Relaxed structures: In2GaAlO6

A uniaxial stress strained In2GaAlO6 along [0001]. Positive strain is tensile. The atoms and the rest of the lattice relaxed, so that the only stress is the imposed one.

In2GaAlO6 (P-6m2), -1.6% uniaxial strain along [0001], relaxed in PBE (VASP):
{"group": "P-6m2", "cell": {"a": 3.346, "c": 11.929}, "sites": [["Al", "1b", 0, 0, 0.5], ["Ga", "1c", "1/3", "2/3", 0], ["In", "2i", "2/3", "1/3", 0.2545], ["O", "1e", "2/3", "1/3", 0], ["O", "1f", "2/3", "1/3", 0.5], ["O", "2g", 0, 0, 0.3435], ["O", "2h", "1/3", "2/3", 0.1657]]}

In2GaAlO6 (P-6m2), -0.8% uniaxial strain along [0001], relaxed in PBE (VASP):
{"group": "P-6m2", "cell": {"a": 3.337, "c": 12.026}, "sites": [["Al", "1b", 0, 0, 0.5], ["Ga", "1c", "1/3", "2/3", 0], ["In", "2i", "2/3", "1/3", 0.2546], ["O", "1e", "2/3", "1/3", 0], ["O", "1f", "2/3", "1/3", 0.5], ["O", "2g", 0, 0, 0.3439], ["O", "2h", "1/3", "2/3", 0.1654]]}

In2GaAlO6 (P-6m2), +0.8% uniaxial strain along [0001], relaxed in PBE (VASP):
{"group": "P-6m2", "cell": {"a": 3.321, "c": 12.22}, "sites": [["Al", "1b", 0, 0, 0.5], ["Ga", "1c", "1/3", "2/3", 0], ["In", "2i", "2/3", "1/3", 0.2547], ["O", "1e", "2/3", "1/3", 0], ["O", "1f", "2/3", "1/3", 0.5], ["O", "2g", 0, 0, 0.3446], ["O", "2h", "1/3", "2/3", 0.1649]]}

In2GaAlO6 (P-6m2), +1.6% uniaxial strain along [0001], relaxed in PBE (VASP):
{"group": "P-6m2", "cell": {"a": 3.314, "c": 12.317}, "sites": [["Al", "1b", 0, 0, 0.5], ["Ga", "1c", "1/3", "2/3", 0], ["In", "2i", "2/3", "1/3", 0.2547], ["O", "1e", "2/3", "1/3", 0], ["O", "1f", "2/3", "1/3", 0.5], ["O", "2g", 0, 0, 0.3449], ["O", "2h", "1/3", "2/3", 0.1646]]}

In2GaAlO6 (P-6m2), +1.6% uniaxial strain along [0001], other dimensions held, relaxed in PBE (VASP):
{"group": "P-6m2", "cell": {"a": 3.329, "c": 12.317}, "sites": [["Al", "1b", 0, 0, 0.5], ["Ga", "1c", "1/3", "2/3", 0], ["In", "2i", "2/3", "1/3", 0.2548], ["O", "1e", "2/3", "1/3", 0], ["O", "1f", "2/3", "1/3", 0.5], ["O", "2g", 0, 0, 0.3448], ["O", "2h", "1/3", "2/3", 0.1649]]}
